PrLa4Co10P10 (I4/mmm)

The starting structure is Materials Project mp-1223424.

Method
VASP relaxed the atoms and the lattice in PBE, with PBE PAW potentials (P, Co, La, Pr_3), a 520 eV cutoff, Gaussian smearing of 0.1 eV and 7×7×7 k-points along the computed cell's own vectors. The spins are collinear and spin–orbit coupling is left out, so no moment has an orbital part. An atom's moment is the part within a sphere round it, so the atoms' moments needn't add up to the cell's. In a test, a search of spin orders like the one below ended with antiparallel spins for three in four known antiferromagnets, and with parallel ones for seven in eight ferromagnets.

Computing times, on virtual CPUs of a shared Intel Xeon server
Method | k-points | Work | Runs | Total CPU time
PBE (VASP) | 7×7×7 | 1 cell of 25 atoms, relaxed | 7 | 27 h
A total includes any relaxation, mostly from another method's geometry, and further runs for band edges, spin states, other properties or references, whose cells and meshes can differ.

The 4f electrons of Pr are frozen in the core, as in Pr³⁺, so no computed moment includes theirs. By Hund's rules the free ion has 3.2 μB, from spin and orbit together, and a crystal's field can lower that. The PBE formation energy is against the pure elements, each relaxed by the same method, and has no fitted corrections. In a test on known compounds, such values lay typically 0.05 eV per atom from measured enthalpies, and over 0.18 in one case of ten. It doesn't show whether the crystal is stable against other compounds.

Results
Property | Method and value
Net spin moment of the 25-atom cell, without the 4f electrons of Pr | PBE gives 2.97 μB
Formation energy | PBE gives −1.010 eV/atom
Volume | PBE gives 15.90 Å³ per atom

In PBE the state given has antiparallel spins that don't cancel, and no gap or one of under 0.1 eV. Its spins started with sizes of 2.5 μB on Co. The crystal was first relaxed from a start with parallel spins, and two other patterns of signs were then tried at that geometry. The lower lay 1 meV per atom of Co below the first state, so it was relaxed in its turn and is the one given. The first had parallel spins, with a net moment of 4.76 μB for this cell. So small a difference leaves the true order open. The relaxation kept the symmetry of the atoms and their starting spins. Any distortions of under 0.02 Å were then averaged out.

Structure
The crystal is tetragonal (I4/mmm). Its 25-atom cell in JSON:
{"lattice_angstrom": [[0.0, -3.7959, 0.0], [-3.7959, 0.0, 0.0], [1.898, -1.898, -27.5857]], "species": ["P", "P", "P", "P", "P", "P", "P", "P", "P", "P", "Co", "Co", "Co", "Co", "Co", "Co", "Co", "Co", "Co", "Co", "La", "La", "La", "La", "Pr"], "fractional": [[0.528, 0.472, 0.9441], [0.1285, 0.8715, 0.743], [0.7292, 0.2708, 0.5415], [0.3299, 0.6701, 0.3401], [0.9306, 0.0694, 0.1389], [0.0694, 0.9306, 0.8611], [0.6701, 0.3299, 0.6599], [0.2708, 0.7292, 0.4585], [0.8715, 0.1285, 0.257], [0.472, 0.528, 0.0559], [0.5487, 0.9513, 0.9026], [0.1493, 0.3507, 0.7013], [0.75, 0.75, 0.5], [0.3507, 0.1493, 0.2987], [0.9513, 0.5487, 0.0974], [0.0487, 0.4513, 0.9026], [0.6493, 0.8507, 0.7013], [0.25, 0.25, 0.5], [0.8507, 0.6493, 0.2987], [0.4513, 0.0487, 0.0974], [0.599, 0.401, 0.8019], [0.1996, 0.8004, 0.6008], [0.8004, 0.1996, 0.3992], [0.401, 0.599, 0.1981], [0.0, 0.0, 0.0]]}

Spin moments in μB, without the 4f electrons of Pr, in the same order of atoms:
PBE: 0.02 0.00 0.00 0.01 0.00 0.00 0.01 0.00 0.00 0.02 0.50 0.45 −0.46 0.45 0.50 0.50 0.45 −0.46 0.45 0.50 0.01 −0.01 −0.01 0.01 0.03